Tetragonal YLa2Ga3 from first principles

This crystal was built from CaLa2Ga3 (P4/mmm) by replacing Ca by Y.

Structure relaxed by r2SCAN in our DFT code. Relaxed separately: the hybrid HSE06 (our DFT code), PBEsol (our DFT code) and the machine-learned potential MACE-MPA-0.

Computing times, on virtual CPUs of a shared AMD EPYC server
Method | k-points | One run
r2SCAN (our DFT code) | 10×10×3 | 48 s on 1 CPU
PBEsol (our DFT code) | 10×10×3 | 37 s on 1 CPU
r2SCAN+SOC (our DFT code) | 10×10×3 | 71 s on 1 CPU
OFR2 (VASP) | 10×10×3 | not given
HSE06 (our DFT code) | 8×8×3 | 39 s on 4 CPUs
MACE-MPA-0 | n/a | under 1 s on 1 CPU
One run is the wall time to compute the 6-atom cell from scratch, at fixed geometry with those k-points, plus any analysis of its bands, orbitals and charges, which differs between methods.

HSE06 tends to make a metal's bands too wide and its moments too large, so a GGA is often nearer to measurement. The density of states is a broadened average over interpolated bands, and can be 20% or more from the value at the Fermi level itself.

Property | Method and value
Formation energy (eV/atom) | r2SCAN gives −0.647, HSE06 gives −0.655, PBEsol gives −0.595, MACE-MPA-0 gives −0.598
Volume per atom (Å³) | r2SCAN gives 25.40, HSE06 gives 25.41, PBEsol gives 24.33, MACE-MPA-0 gives 25.45
Bulk modulus (GPa) | HSE06 gives 60, PBEsol gives 63, MACE-MPA-0 gives 58
Density of states at E_F (states/eV per atom) | r2SCAN gives 0.45, HSE06 gives 0.35, PBEsol gives 0.51
Shear modulus (GPa) | HSE06 gives 36, PBEsol gives 33, MACE-MPA-0 gives 25
Debye temperature from elasticity (K) | HSE06 gives 270, PBEsol gives 256, MACE-MPA-0 gives 226
Highest phonon at Γ (cm⁻¹) | r2SCAN gives 157, HSE06 gives 158, PBEsol gives 157, MACE-MPA-0 gives 138

It has no band gap in r2SCAN, and the states at the Fermi level are mainly La d and Ga p. It has none in HSE06 either.

At 0 K, r2SCAN finds no imaginary vibration at the zone centre.

Tetragonal, P4/mmm (No. 123), with a = 3.703 Å, c = 11.116 Å
Y 1a (0, 0, 0)
Ga 1d (1/2, 1/2, 1/2), 2h (1/2, 1/2, 0.1460)
La 2g (0, 0, 0.3266)